Relaxed structures: Hf3ZrO8

In Hf3ZrO8, every Zr atom was replaced by Ti, Nb or Sn. Each began in the structure of Hf3ZrO8, and the atoms and the lattice relaxed within its symmetry.

Hf3TiO8 (I-42m), held on the lattice of Hf3ZrO8, relaxed in PBE:
{"group": "I-42m", "cell": {"a": 5.103, "c": 10.538}, "sites": [["Hf", "2a", 0, 0, 0], ["Hf", "4d", 0, 0.5, 0.25], ["O", "8i", 0.2051, 0.2051, 0.8403], ["O", "8i", 0.2234, 0.2234, 0.5893], ["Ti", "2b", 0, 0, 0.5]]}
